Relaxed structures: GaPOS3

The amount of Cl in GaPOS3 was varied, by putting it in place of one O atom in cells of 36 and 24 atoms. In each cell the atoms and the lattice relaxed.

GaPOS3 (P1), relaxed in HSE06:
6
Lattice="5.3163 0.0068 -0.0056 -0.1424 5.7273 -0.012 -2.3849 -2.8528 4.2398" pbc="T T T"
O 3.938 -0.627 1.108
S 1.571 1.263 1.102
P 2.893 0.02 2.033
S 1.723 -1.383 2.937
S -1.324 1.194 3.313
Ga -2.378 -2.841 4.231

GaPOS3 (P1), relaxed in PBEsol:
6
Lattice="5.2153 0.0148 -0.0221 -0.1309 5.6112 -0.0135 -2.3571 -2.8003 4.2272" pbc="T T T"
O 3.861 -0.687 1.091
S 1.544 1.307 1.079
P 2.831 0.018 2.016
S 1.606 -1.341 2.93
S -1.24 1.167 3.3
Ga 2.864 -2.771 4.193

GaPOS3 (P1), relaxed in HISS:
6
Lattice="5.265 0.0013 -0.0126 -0.147 5.6808 -0.0109 -2.3645 -2.8266 4.2282" pbc="T T T"
O 3.901 -0.61 1.097
S 1.55 1.255 1.098
P 2.861 0.018 2.024
S 1.705 -1.386 2.913
S -1.317 1.181 3.314
Ga -2.356 -2.817 4.218

Cl substituting for O in GaPOS3 (P1), 16.7% Cl, spin-polarized, relaxed in HSE06:
36
Lattice="-5.1011 0.1692 8.6117 -2.5562 -8.5745 -4.3169 3.2097 -8.5292 4.1842" pbc="T T T"
S -1.055 -4.112 -1.294
S -1.026 -9.877 -1.199
Ga 0.168 -5.538 0.015
O -0.981 -12.097 0.933
S -3.36 -10.156 1.125
O -1.195 -6.198 1.155
P -1.936 -11.398 1.922
P -2.271 -5.649 2.109
S 1.904 -7.006 2.839
S -3.105 -12.749 2.909
S -0.663 -10.155 2.943
S -3.325 -7.17 2.971
S -0.782 -15.906 3.338
S -1.229 -4.474 3.436
Ga -1.916 -8.629 4.055
Ga 3.103 -8.442 4.159
Ga -1.988 -14.214 4.251
Ga -2.426 -2.785 4.371
Cl -3.276 -9.954 5.154
O -3.472 -14.713 5.347
S -0.45 -12.972 5.407
O 1.794 -9.101 5.359
S -0.596 -7.283 5.353
S -6.34 -6.984 5.475
O -3.855 -3.3 5.529
P -4.527 -14.039 6.243
P 0.739 -8.496 6.304
P -4.952 -2.605 6.353
P -5.084 -8.22 6.486
S -0.406 -9.927 7.185
S -3.457 -12.84 7.525
S -3.832 -7.09 7.637
S -3.916 -1.339 7.613
Ga -4.7 -11.19 8.467
S -3.026 -9.953 9.471
S -3.259 -4.176 9.625

Cl substituting for O in GaPOS3 (P1), 16.7% Cl, spin-polarized, relaxed in PBEsol:
36
Lattice="-5.0079 0.1619 8.5765 -2.501 -8.3935 -4.2906 3.1305 -8.3461 4.1587" pbc="T T T"
S -1.109 -4.02 -1.267
S -1.071 -9.636 -1.17
S -3.838 -7.222 -0.847
Ga 0.166 -5.421 0.011
O -0.958 -11.905 0.936
S -3.295 -9.875 1.113
O -1.175 -6.156 1.149
P -1.908 -11.163 1.92
P -2.237 -5.536 2.099
S 1.781 -6.846 2.841
S -3.129 -12.487 2.894
S -0.611 -9.939 2.949
S -3.353 -7.016 2.974
S -1.143 -4.379 3.411
Ga -1.906 -8.44 4.041
Ga 3.036 -8.253 4.131
Ga -1.961 -13.916 4.225
Ga -2.386 -2.732 4.348
Cl -3.228 -9.822 5.141
O -3.418 -14.481 5.333
O 1.745 -8.988 5.323
S -0.603 -7.068 5.32
S -0.454 -12.628 5.361
S -6.21 -6.765 5.442
O -3.783 -3.321 5.517
P -4.454 -13.745 6.227
P 0.706 -8.326 6.269
P -4.863 -2.561 6.338
P -4.958 -8.054 6.427
S -0.492 -9.707 7.173
S -3.338 -12.561 7.496
S -3.686 -6.929 7.59
S -3.776 -1.319 7.591
Ga -4.62 -10.934 8.42
S -2.973 -9.673 9.43
S -3.206 -4.016 9.587

Cl substituting for O in GaPOS3 (P1), 16.7% Cl, spin-polarized, relaxed in r2SCAN:
36
Lattice="-5.0467 0.1757 8.6038 -2.517 -8.4937 -4.3139 3.1877 -8.4561 4.1798" pbc="T T T"
S -1.079 -4.068 -1.277
S -1.026 -9.774 -1.208
Ga 0.167 -5.489 0.007
O -0.947 -12.002 0.933
S -3.315 -10.035 1.135
O -1.176 -6.186 1.155
P -1.897 -11.292 1.926
P -2.238 -5.6 2.111
S 1.851 -6.942 2.846
S -3.078 -12.64 2.907
S -0.618 -10.048 2.952
S -3.318 -7.093 3.001
S -0.71 -15.751 3.327
S -1.168 -4.419 3.417
Ga -1.895 -8.548 4.067
Ga 3.08 -8.367 4.141
Ga -1.944 -14.088 4.245
Ga -2.391 -2.764 4.37
Cl -3.218 -9.914 5.171
O -3.419 -14.614 5.343
S -0.425 -12.832 5.4
O 1.793 -9.054 5.352
S -0.582 -7.197 5.359
S -6.26 -6.878 5.443
O -3.811 -3.308 5.528
P -4.465 -13.908 6.233
P 0.75 -8.426 6.302
P -4.899 -2.58 6.345
P -5.008 -8.127 6.451
S -0.41 -9.834 7.203
S -3.379 -12.706 7.505
S -3.747 -6.997 7.604
S -3.843 -1.312 7.596
Ga -4.635 -11.067 8.441
S -2.974 -9.833 9.455
S -3.222 -4.108 9.609

Cl substituting for O in GaPOS3 (P1), 16.7% Cl, spin-polarized, relaxed in HISS:
36
Lattice="-5.0613 0.1788 8.5727 -2.5174 -8.5017 -4.2971 3.1897 -8.4615 4.1574" pbc="T T T"
S -1.044 -4.086 -1.298
S -1 -9.807 -1.229
Ga 0.17 -5.494 0.008
O -0.947 -11.971 0.92
S -3.314 -10.062 1.126
O -1.174 -6.132 1.151
P -1.897 -11.294 1.914
P -2.243 -5.599 2.106
S 1.89 -6.959 2.806
S -3.05 -12.65 2.883
S -0.638 -10.067 2.945
S -3.286 -7.116 2.958
S -0.753 -15.779 3.329
S -1.211 -4.441 3.434
Ga -1.894 -8.561 4.048
Ga 3.079 -8.374 4.125
Ga -1.948 -14.095 4.227
Ga -2.397 -2.761 4.357
Cl -3.234 -9.888 5.136
O -3.422 -14.572 5.312
O 1.786 -9.009 5.324
S -0.59 -7.22 5.335
S -0.43 -12.862 5.382
S -6.285 -6.904 5.439
O -3.817 -3.252 5.502
P -4.474 -13.911 6.204
P 0.739 -8.425 6.275
P -4.912 -2.571 6.324
P -5.045 -8.129 6.448
S -0.386 -9.859 7.141
S -3.414 -12.726 7.483
S -3.796 -7.026 7.599
S -3.888 -1.32 7.586
Ga -4.642 -11.082 8.411
S -2.991 -9.856 9.419
S -3.232 -4.13 9.567

Cl substituting for O in GaPOS3 (P1), 25% Cl, spin-polarized, relaxed in HSE06:
24
Lattice="-5.7503 5.7407 0.1471 0.2827 0.1268 8.6139 8.0228 2.6628 -4.4112" pbc="T T T"
Ga 7.92 2.738 -4.378
S 4.141 3.971 -3.224
O 0.795 7.897 -3.052
P 5.465 2.747 -2.274
S 1.294 4.062 -1.319
S -1.358 7 -1.226
S 6.447 3.981 -0.945
Ga 0.069 5.557 -0.131
Ga 5.229 5.639 0.052
Cl -1.252 4.222 1
S 1.418 6.901 1.153
S 1.31 1.391 1.266
O 3.885 5.103 1.298
P 2.78 5.747 2.156
P -3.164 5.856 2.347
S 1.603 4.364 3.067
S -4.212 4.401 3.324
S -1.847 6.943 3.47
S 3.777 7.004 3.454
Ga 2.788 2.892 4.337
O 1.304 2.217 5.329
S -1.058 4.182 5.364
P 0.312 2.943 6.262
S -0.917 1.641 7.255

Cl substituting for O in GaPOS3 (P1), 25% Cl, spin-polarized, relaxed in PBEsol:
24
Lattice="-5.6475 5.613 0.1328 0.2925 0.1196 8.5209 7.8675 2.6013 -4.3507" pbc="T T T"
Ga 7.76 2.684 -4.318
S 4.075 3.933 -3.189
O 0.766 7.605 -3.019
P 5.354 2.659 -2.23
S 1.308 3.976 -1.296
S -1.428 6.832 -1.174
S 6.392 3.877 -0.921
Ga 0.053 5.438 -0.109
Cl -1.204 4.051 1.065
S 1.399 6.814 1.137
S 1.249 1.451 1.258
O 3.822 4.912 1.279
P 2.741 5.618 2.141
P -3.09 5.725 2.226
S 1.518 4.291 3.082
S -4.188 4.32 3.269
S -1.738 6.79 3.364
S 3.792 6.869 3.414
Ga 2.758 2.81 4.28
Ga -2.734 2.927 4.376
O 1.293 2.082 5.28
S -1.021 4.155 5.284
P 0.304 2.865 6.195
S -0.978 1.602 7.183

Cl substituting for O in GaPOS3 (P1), 25% Cl, spin-polarized, relaxed in r2SCAN:
24
Lattice="-5.6988 5.6972 0.1434 0.294 0.1347 8.5944 7.919 2.6128 -4.3842" pbc="T T T"
Ga 7.818 2.686 -4.353
S 4.106 3.938 -3.212
O 0.772 7.756 -3.018
P 5.397 2.688 -2.244
S 1.283 4.032 -1.308
S -1.412 6.926 -1.186
S 6.394 3.921 -0.92
Ga 0.034 5.493 -0.11
Ga 5.156 5.578 0.044
Cl -1.237 4.114 1.036
S 1.369 6.851 1.165
S 1.284 1.422 1.251
O 3.823 5.017 1.292
P 2.738 5.69 2.159
P -3.126 5.832 2.306
S 1.555 4.338 3.109
S -4.187 4.381 3.293
S -1.795 6.91 3.433
S 3.766 6.956 3.433
Ga 2.77 2.864 4.334
O 1.299 2.166 5.332
S -1.05 4.173 5.355
P 0.306 2.914 6.255
S -0.941 1.622 7.246

Cl substituting for O in GaPOS3 (P1), 25% Cl, spin-polarized, relaxed in HISS:
24
Lattice="-5.7146 5.7013 0.1528 0.2798 0.1348 8.5587 7.9503 2.6166 -4.3802" pbc="T T T"
Ga 7.841 2.692 -4.347
S 4.1 3.92 -3.195
O 0.767 7.824 -3.022
P 5.409 2.7 -2.248
S 1.27 4.03 -1.297
S -1.37 6.921 -1.204
S 6.383 3.915 -0.919
Ga 0.05 5.5 -0.108
Ga 5.183 5.577 0.049
Cl -1.241 4.161 1.021
S 1.39 6.841 1.153
S 1.279 1.392 1.259
O 3.849 5.076 1.288
P 2.749 5.7 2.148
P -3.162 5.83 2.33
S 1.591 4.318 3.049
S -4.173 4.349 3.265
S 3.731 6.948 3.444
S -1.845 6.888 3.45
Ga 2.765 2.861 4.311
O 1.293 2.213 5.301
S -1.052 4.159 5.326
P 0.301 2.928 6.227
S -0.919 1.631 7.207
